Relaxed structures: TaFe2

One point defect at a time was put into TaFe2: Fe vacancy; Ta-on-Fe antisite; Fe-on-Ta antisite. The perfect cell has 24 atoms. Its lattice was held, and the atoms relaxed.

A neutral Fe vacancy in TaFe2 (Fd-3m), 24-atom cell, spin-polarized, relaxed in PBEsol (VASP):
{"group": "R-3m", "cell": {"a": 9.478, "c": 11.608}, "sites": [["Fe", "9e", 0, 0.5, 0], ["Fe", "18g", 0, 0.2496, 0.5], ["Fe", "18h", 0.0822, 0.1643, 0.1599], ["Ta", "6c", 0, 0, 0.3743], ["Ta", "18h", 0.0003, 0.5001, 0.3756]]}

A neutral Ta-on-Fe antisite in TaFe2 (Fd-3m), 24-atom cell, spin-polarized, relaxed in PBEsol (VASP):
{"group": "R-3m", "cell": {"a": 9.478, "c": 11.608}, "sites": [["Fe", "9e", 0, 0.5, 0], ["Fe", "18g", 0, 0.2499, 0.5], ["Fe", "18h", 0.086, 0.172, 0.17], ["Ta", "3a", 0, 0, 0], ["Ta", "6c", 0, 0, 0.3771], ["Ta", "18h", 0.0094, 0.5047, 0.3749]]}

A neutral Fe-on-Ta antisite in TaFe2 (Fd-3m), 24-atom cell, spin-polarized, relaxed in PBEsol (VASP):
{"group": "P-43m", "cell": {"a": 6.702}, "sites": [["Fe", "1b", 0.5, 0.5, 0.5], ["Fe", "4e", 0.1245, 0.1245, 0.1245], ["Fe", "12i", 0.125, 0.3743, 0.3743], ["Ta", "3d", 0, 0, 0.5], ["Ta", "4e", 0.2617, 0.2617, 0.7383]]}
